Computed properties of CaCu2Al2 (P4/nmm)

The starting structure is a calculated one from the Alexandria database (agm002247995).

VASP relaxed the cell in r2SCAN, with PBE PAW potentials (Al, Ca_sv, Cu), a 500 eV cutoff, Gaussian smearing of 0.1 eV. A copy was also relaxed with PBEsol (GPAW) and the machine-learned potential PET-OMAD-S.

Computing times, on virtual CPUs of a shared Intel Xeon server
Method | k-points | One run
r2SCAN (VASP) | 8×8×3 | not given
r2SCAN (GPAW) | 8×8×3 | 2.7 min on 8 CPUs
PBEsol (GPAW) | 8×8×3 | 3.2 min on 2 CPUs
MS-PBEl (VASP) | 8×8×3 | not given
r2SCAN+rVV10 (VASP) | 8×8×3 | not given
HSE06 (VASP) | 8×8×4 | not given
PET-OMAD-S | n/a | under 1 s on 1 CPU
One run is the wall time to compute the 10-atom cell from scratch, at fixed geometry with those k-points, plus any analysis of its bands, orbitals and charges, which differs between methods. HSE06 (VASP) takes its exact exchange from every second k-point along each axis.

The density of states is a broadened average over interpolated bands, and can be 20% or more from the value at the Fermi level itself.

The crystal is tetragonal (P4/nmm). Its primitive cell in fractional coordinates:
a, b, c = 4.167, 4.167, 10.254 Å; α, β, γ = 90°, 90°, 90°
Al 0 0 0.5
Al 0.5 0.5 0.5
Al 0.5 0 0.8768
Al 0 0.5 0.1232
Ca 0.5 0 0.2464
Ca 0 0.5 0.7536
Cu 0 0 0
Cu 0.5 0.5 0
Cu 0.5 0 0.6348
Cu 0 0.5 0.3652

Property | r2SCAN | PBEsol | PET-OMAD-S
Formation energy (eV/atom) | −0.276 | −0.258 | −0.262
Volume per atom (Å³) | 17.80 | 17.61 | 17.47
Bulk modulus (GPa) | n/a | n/a | 72
Density of states at E_F (states/eV per atom) | 0.41 | 0.44 | n/a
Highest phonon at Γ (cm⁻¹) | n/a | 307 | 305

It has no band gap in r2SCAN, and the states at the Fermi level are mainly Cu p, Cu d and Al p. It has none in HSE06 either. With 10×10×4 k-points in place of 8×8×3, r2SCAN gives a density of states at E_F of 0.45 states/eV per atom.

At 0 K, PBEsol finds no imaginary vibration at the zone centre.